Relaxed structures: Ta2Rh5Ni

In Ta2Rh5Ni, one Ni atom in 4 was replaced by Fe or Pt. All runs used one cell of 32 atoms, in which the atoms and the lattice relaxed.

Ta2Rh5Ni (Pbam), relaxed in r2SCAN+rVV10:
{"group": "Pbam", "cell": {"a": 5.394, "b": 10.768, "c": 3.84}, "sites": [["Ni", "2b", 0, 0, 0.5], ["Rh", "2d", 0, 0.5, 0.5], ["Rh", "4g", 0.2371, 0.1213, 0], ["Rh", "4h", 0.0125, 0.7514, 0.5], ["Ta", "4g", 0.2454, 0.3758, 0]]}

Fe substituting for Ni in Ta2Rh5Ni (Pbam), 1 in 4, spin-polarized, relaxed in r2SCAN:
{"group": "C2/m", "cell": {"a": 10.831, "b": 7.73, "c": 10.802, "beta": 90.14}, "sites": [["Fe", "2a", 0, 0, 0], ["Ni", "2b", 0, 0.5, 0], ["Ni", "4i", 0.2498, 0, 0.4999], ["Rh", "2c", 0, 0, 0.5], ["Rh", "2d", 0, 0.5, 0.5], ["Rh", "4i", 0.0073, 0.5, 0.7518], ["Rh", "4i", 0.0083, 0, 0.7521], ["Rh", "4i", 0.2416, 0, 0.2519], ["Rh", "4i", 0.243, 0.5, 0.2524], ["Rh", "4i", 0.2497, 0, 0.999], ["Rh", "8j", 0.1175, 0.2514, 0.1208], ["Rh", "8j", 0.1319, 0.2501, 0.6208], ["Ta", "8j", 0.1218, 0.2503, 0.3755], ["Ta", "8j", 0.1297, 0.2528, 0.8741]]}

Fe substituting for Ni in Ta2Rh5Ni (Pbam), 1 in 4, spin-polarized, relaxed in PBEsol:
{"group": "C2/m", "cell": {"a": 10.779, "b": 7.675, "c": 10.758, "beta": 90.01}, "sites": [["Fe", "2a", 0, 0, 0], ["Ni", "2b", 0, 0.5, 0], ["Ni", "4i", 0.2498, 0, 0.5], ["Rh", "2c", 0, 0, 0.5], ["Rh", "2d", 0, 0.5, 0.5], ["Rh", "4i", 0.0058, 0.5, 0.7514], ["Rh", "4i", 0.0069, 0, 0.7522], ["Rh", "4i", 0.2437, 0, 0.2515], ["Rh", "4i", 0.2443, 0.5, 0.2516], ["Rh", "4i", 0.249, 0, 0.999], ["Rh", "8j", 0.1184, 0.2508, 0.121], ["Rh", "8j", 0.1308, 0.25, 0.6215], ["Ta", "8j", 0.1227, 0.25, 0.3758], ["Ta", "8j", 0.1279, 0.2511, 0.8751]]}

Fe substituting for Ni in Ta2Rh5Ni (Pbam), 1 in 4, spin-polarized, relaxed in r2SCAN+rVV10:
{"group": "C2/m", "cell": {"a": 10.799, "b": 7.704, "c": 10.771, "beta": 90.14}, "sites": [["Fe", "2a", 0, 0, 0], ["Ni", "2b", 0, 0.5, 0], ["Ni", "4i", 0.2498, 0, 0.4999], ["Rh", "2c", 0, 0, 0.5], ["Rh", "2d", 0, 0.5, 0.5], ["Rh", "4i", 0.0071, 0.5, 0.7517], ["Rh", "4i", 0.0082, 0, 0.752], ["Rh", "4i", 0.2418, 0, 0.2519], ["Rh", "4i", 0.2432, 0.5, 0.2523], ["Rh", "4i", 0.2497, 0, 0.999], ["Rh", "8j", 0.1176, 0.2514, 0.1209], ["Rh", "8j", 0.1318, 0.2501, 0.6209], ["Ta", "8j", 0.1219, 0.2503, 0.3755], ["Ta", "8j", 0.1296, 0.2527, 0.8742]]}

Pt substituting for Ni in Ta2Rh5Ni (Pbam), 1 in 4, relaxed in r2SCAN:
{"group": "C2/m", "cell": {"a": 10.849, "b": 7.73, "c": 10.841, "beta": 90.23}, "sites": [["Ni", "2a", 0, 0, 0], ["Ni", "4i", 0.2497, 0.5, 0.5], ["Pt", "2b", 0, 0.5, 0], ["Rh", "2c", 0, 0, 0.5], ["Rh", "2d", 0, 0.5, 0.5], ["Rh", "4i", 0.005, 0.5, 0.2521], ["Rh", "4i", 0.0056, 0, 0.2492], ["Rh", "4i", 0.2447, 0.5, 0.7471], ["Rh", "4i", 0.2452, 0, 0.748], ["Rh", "4i", 0.2473, 0, 0.0007], ["Rh", "8j", 0.1212, 0.2473, 0.876], ["Rh", "8j", 0.1311, 0.2498, 0.379], ["Ta", "8j", 0.1231, 0.2498, 0.6237], ["Ta", "8j", 0.1283, 0.2459, 0.1265]]}

Pt substituting for Ni in Ta2Rh5Ni (Pbam), 1 in 4, relaxed in PBEsol:
{"group": "C2/m", "cell": {"a": 10.802, "b": 7.691, "c": 10.796, "beta": 90.18}, "sites": [["Ni", "2a", 0, 0, 0], ["Ni", "4i", 0.2496, 0.5, 0.5001], ["Pt", "2b", 0, 0.5, 0], ["Rh", "2c", 0, 0, 0.5], ["Rh", "2d", 0, 0.5, 0.5], ["Rh", "4i", 0.0044, 0.5, 0.2521], ["Rh", "4i", 0.0048, 0, 0.2496], ["Rh", "4i", 0.2453, 0.5, 0.7475], ["Rh", "4i", 0.2458, 0, 0.7483], ["Rh", "4i", 0.2476, 0, 0.0005], ["Rh", "8j", 0.1216, 0.2474, 0.8759], ["Rh", "8j", 0.1304, 0.2499, 0.3785], ["Ta", "8j", 0.1235, 0.2498, 0.6236], ["Ta", "8j", 0.128, 0.2459, 0.1264]]}

Pt substituting for Ni in Ta2Rh5Ni (Pbam), 1 in 4, relaxed in r2SCAN+rVV10:
{"group": "C2/m", "cell": {"a": 10.817, "b": 7.706, "c": 10.809, "beta": 90.22}, "sites": [["Ni", "2a", 0, 0, 0], ["Ni", "4i", 0.2497, 0.5, 0.5], ["Pt", "2b", 0, 0.5, 0], ["Rh", "2c", 0, 0, 0.5], ["Rh", "2d", 0, 0.5, 0.5], ["Rh", "4i", 0.0049, 0.5, 0.252], ["Rh", "4i", 0.0054, 0, 0.2492], ["Rh", "4i", 0.2448, 0.5, 0.7471], ["Rh", "4i", 0.2453, 0, 0.748], ["Rh", "4i", 0.2474, 0, 0.0007], ["Rh", "8j", 0.1212, 0.2473, 0.876], ["Rh", "8j", 0.131, 0.2498, 0.3789], ["Ta", "8j", 0.1232, 0.2498, 0.6236], ["Ta", "8j", 0.1282, 0.2459, 0.1264]]}
